Relaxed structures: InP

In InP, one In atom in 18 was replaced by Li or Ni. All runs used one cell of 36 atoms, in which the atoms and the lattice relaxed.

Li substituting for In in InP (P63mc), 1 in 18, relaxed in r2SCAN (VASP):
{"group": "R3m", "cell": {"a": 12.43, "c": 20.556}, "sites": [["In", "3a", 0, 0, 0.2229], ["In", "3a", 0, 0, 0.5553], ["In", "9b", 0.216, 0.108, 0.056], ["In", "9b", 0.2217, 0.4433, 0.0551], ["In", "9b", 0.2219, 0.4438, 0.3907], ["In", "18c", 0.0045, 0.3362, 0.5553], ["Li", "3a", 0, 0, 0.8911], ["P", "3a", 0, 0, 0.0089], ["P", "3a", 0, 0, 0.3472], ["P", "3a", 0, 0, 0.6797], ["P", "9b", 0.2157, 0.1079, 0.8468], ["P", "9b", 0.2219, 0.4438, 0.1799], ["P", "9b", 0.2219, 0.4439, 0.8474], ["P", "18c", 0.0015, 0.3336, 0.68]]}

Li substituting for In in InP (P63mc), 1 in 18, relaxed in PBEsol (GPAW):
{"group": "R3m", "cell": {"a": 12.356, "c": 20.445}, "sites": [["In", "3a", 0, 0, 0.223], ["In", "3a", 0, 0, 0.5553], ["In", "9b", 0.2159, 0.1079, 0.0564], ["In", "9b", 0.2215, 0.443, 0.0551], ["In", "9b", 0.2218, 0.4437, 0.3908], ["In", "18c", 0.005, 0.3361, 0.5552], ["Li", "3a", 0, 0, 0.8908], ["P", "3a", 0, 0, 0.0085], ["P", "3a", 0, 0, 0.3473], ["P", "3a", 0, 0, 0.6796], ["P", "9b", 0.214, 0.107, 0.8469], ["P", "9b", 0.2218, 0.4436, 0.8476], ["P", "9b", 0.2218, 0.4436, 0.1798], ["P", "18c", 0.0018, 0.3336, 0.6799]]}

Ni substituting for In in InP (P63mc), 1 in 18, spin-polarized, relaxed in r2SCAN (VASP):
{"group": "R3m", "cell": {"a": 12.408, "c": 20.359}, "sites": [["In", "3a", 0, 0, 0.2227], ["In", "3a", 0, 0, 0.555], ["In", "9b", 0.2168, 0.1084, 0.0525], ["In", "9b", 0.2192, 0.1096, 0.7261], ["In", "9b", 0.2218, 0.4437, 0.0554], ["In", "18c", 0.0038, 0.3368, 0.5552], ["Ni", "3a", 0, 0, 0.8874], ["P", "3a", 0, 0, 0.3473], ["P", "3a", 0, 0, 0.6798], ["P", "3a", 0, 0, 0.9997], ["P", "9b", 0.2013, 0.1006, 0.8521], ["P", "9b", 0.2213, 0.1107, 0.1786], ["P", "9b", 0.2219, 0.4437, 0.1805], ["P", "18c", 0.0017, 0.3343, 0.3476]]}

Ni substituting for In in InP (P63mc), 1 in 18, spin-polarized, relaxed in PBEsol (GPAW) (doubtful):
{"group": "R3m", "cell": {"a": 12.305, "c": 20.291}, "sites": [["In", "3a", 0, 0, 0.2234], ["In", "3a", 0, 0, 0.5546], ["In", "9b", 0.2153, 0.1077, 0.0532], ["In", "9b", 0.2191, 0.1096, 0.7263], ["In", "9b", 0.2216, 0.4431, 0.0554], ["In", "18c", 0.0056, 0.3379, 0.5552], ["Ni", "3a", 0, 0, 0.8887], ["P", "3a", 0, 0, 0.3475], ["P", "3a", 0, 0, 0.6794], ["P", "3a", 0, 0, 0.9982], ["P", "9b", 0.1952, 0.0976, 0.852], ["P", "9b", 0.2216, 0.4432, 0.1804], ["P", "9b", 0.2217, 0.1109, 0.1788], ["P", "18c", 0, 0.3319, 0.6806]]}
